Relaxed structures: AgAlSnSe4

One point defect at a time was put into AgAlSnSe4: Al-on-Ag antisite; Sn vacancy. The perfect cell has 28 atoms. Its lattice was held, and the atoms relaxed.

A neutral Al-on-Ag antisite in AgAlSnSe4 (Imma), 28-atom cell, relaxed in r2SCAN:
28
Lattice="-7.6966 0 0 0 -7.9583 0 0 0 11.0209" pbc="T T T"
Sn 0 -3.906 0.057
Sn 0 -0.073 0.057
Se -5.768 -1.99 0.204
Se -1.928 -1.99 0.204
Al -3.848 -5.969 1.4
Se -3.848 -3.873 2.712
Al -5.86 -1.99 2.721
Al -1.837 -1.99 2.721
Se -3.848 -0.106 2.712
Se 0 -3.719 2.77
Se 0 -0.26 2.77
Ag 0 -5.969 3.985
Se -5.704 -1.99 5.244
Se -1.993 -1.99 5.244
Sn -3.848 -7.928 5.537
Sn -3.848 -4.009 5.537
Se -5.745 -5.969 5.7
Se -1.951 -5.969 5.7
Ag 0 -1.99 7.04
Se -3.848 -7.688 8.238
Al -5.76 -5.969 8.237
Al -1.936 -5.969 8.237
Se -3.848 -4.25 8.238
Se 0 -7.674 8.35
Se 0 -4.263 8.35
Ag -3.848 -1.99 9.42
Se -5.736 -5.969 10.944
Se -1.96 -5.969 10.944

A neutral Al-on-Ag antisite in AgAlSnSe4 (Imma), 28-atom cell, relaxed in PBEsol:
28
Lattice="-7.6584 0 0 0 -7.8836 0 0 0 10.9514" pbc="T T T"
Sn 0 -3.866 0.052
Sn 0 -0.076 0.052
Se -5.723 -1.971 0.19
Se -1.936 -1.971 0.19
Al -3.829 -5.913 1.39
Se -3.829 -3.812 2.693
Al -5.813 -1.971 2.703
Al -1.845 -1.971 2.703
Se -3.829 -0.13 2.693
Se 0 -3.693 2.759
Se 0 -0.249 2.759
Ag 0 -5.913 3.969
Se -5.699 -1.971 5.226
Se -1.959 -1.971 5.226
Sn -3.829 -7.86 5.514
Sn -3.829 -3.965 5.514
Se -5.732 -5.913 5.658
Se -1.926 -5.913 5.658
Ag 0 -1.971 6.984
Se -3.829 -7.622 8.205
Al -5.734 -5.913 8.188
Al -1.925 -5.913 8.188
Se -3.829 -4.203 8.205
Se 0 -7.615 8.28
Se 0 -4.21 8.28
Ag -3.829 -1.971 9.375
Se -5.713 -5.913 10.856
Se -1.945 -5.913 10.856

A neutral Sn vacancy in AgAlSnSe4 (Imma), 28-atom cell, relaxed in r2SCAN:
{"group": "P2/m", "cell": {"a": 7.958, "b": 7.697, "c": 11.021, "beta": 90.0}, "sites": [["Ag", "2m", 0.2682, 0, 0.6472], ["Ag", "2n", 0.248, 0.5, 0.8799], ["Al", "4o", 0.2456, 0.2479, 0.2488], ["Se", "2m", 0.021, 0, 0.2477], ["Se", "2m", 0.4518, 0, 0.2453], ["Se", "2n", 0.0266, 0.5, 0.2563], ["Se", "2n", 0.471, 0.5, 0.2552], ["Se", "4o", 0.25, 0.2575, 0.4868], ["Se", "4o", 0.2556, 0.2336, 0.0212], ["Sn", "1a", 0, 0, 0], ["Sn", "1f", 0, 0.5, 0.5], ["Sn", "1h", 0.5, 0.5, 0.5]]}

A neutral Sn vacancy in AgAlSnSe4 (Imma), 28-atom cell, relaxed in PBEsol:
{"group": "P2/m", "cell": {"a": 7.884, "b": 7.658, "c": 10.951, "beta": 90.0}, "sites": [["Ag", "2m", 0.2633, 0, 0.6425], ["Ag", "2n", 0.2455, 0.5, 0.8814], ["Al", "4o", 0.2488, 0.2486, 0.2467], ["Se", "2m", 0.0235, 0, 0.2487], ["Se", "2m", 0.4583, 0, 0.2464], ["Se", "2n", 0.0274, 0.5, 0.2529], ["Se", "2n", 0.4743, 0.5, 0.2528], ["Se", "4o", 0.25, 0.2551, 0.485], ["Se", "4o", 0.2623, 0.2308, 0.0183], ["Sn", "1a", 0, 0, 0], ["Sn", "1f", 0, 0.5, 0.5], ["Sn", "1h", 0.5, 0.5, 0.5]]}
